Ba5Ga5Cd (P-6m2)

Ba5Ga5Cd was built from Ba5Ga5Sn (P-6m2) by replacing Sn by Cd.

Method
We optimised the atoms and lattice with plane-wave r2SCAN in VASP, keeping the symmetry. For comparison we relaxed it with PBEsol (GPAW), the machine-learned potential PET-OMAD-S and N12 (VASP).

Computing times, on virtual CPUs of a shared Intel Xeon server
Method | k-points | One run
r2SCAN (VASP) | 7×7×3 | not given
r2SCAN (GPAW) | 7×7×3 | 3.3 min on 8 CPUs
PBEsol (GPAW) | 7×7×3 | 2.4 min on 2 CPUs
N12 (VASP) | 7×7×3 | not given
PET-OMAD-S | n/a | under 1 s on 1 CPU
One run is the wall time to compute the 11-atom cell from scratch, at fixed geometry with those k-points, plus any analysis of its bands, orbitals and charges, which differs between methods.

N12 is a nonseparable gradient functional of the Minnesota family, fitted to molecules and solids. The density of states is a broadened average over interpolated bands, and can be 20% or more from the value at the Fermi level itself.

Structure
The crystal is hexagonal (P-6m2). Its primitive cell in POSCAR format:
Ba5Ga5Cd
1.0
3.0012 -5.1983 0
3.0012 5.1983 0
0 0 11.2148
Ga Cd Ba
5 1 5
Direct
0 0 0.3297
0 0 0.6703
0.8193 0.1807 0.5
0.3614 0.1807 0.5
0.8193 0.6386 0.5
0.3333 0.6667 0
0 0 0
0.3333 0.6667 0.3381
0.3333 0.6667 0.6619
0.6667 0.3333 0.2178
0.6667 0.3333 0.7822

Properties
Property | Method and value
Formation energy (eV/atom) | r2SCAN gives −0.457, PBEsol gives −0.407, PET-OMAD-S gives −0.393, N12 gives −0.372
Volume per atom (Å³) | r2SCAN gives 31.81, PBEsol gives 30.47, PET-OMAD-S gives 30.11, N12 gives 30.69
Bulk modulus (GPa) | PET-OMAD-S gives 26
Density of states within 0.4 eV of E_F (states/eV per atom) | r2SCAN gives 0.59, PBEsol gives 0.64, N12 gives 0.64

It has no band gap in r2SCAN, and the states at the Fermi level are mainly Ga p and Ba d.

Stability
At 0 K, PET-OMAD-S finds no imaginary vibration in a supercell of 44 atoms.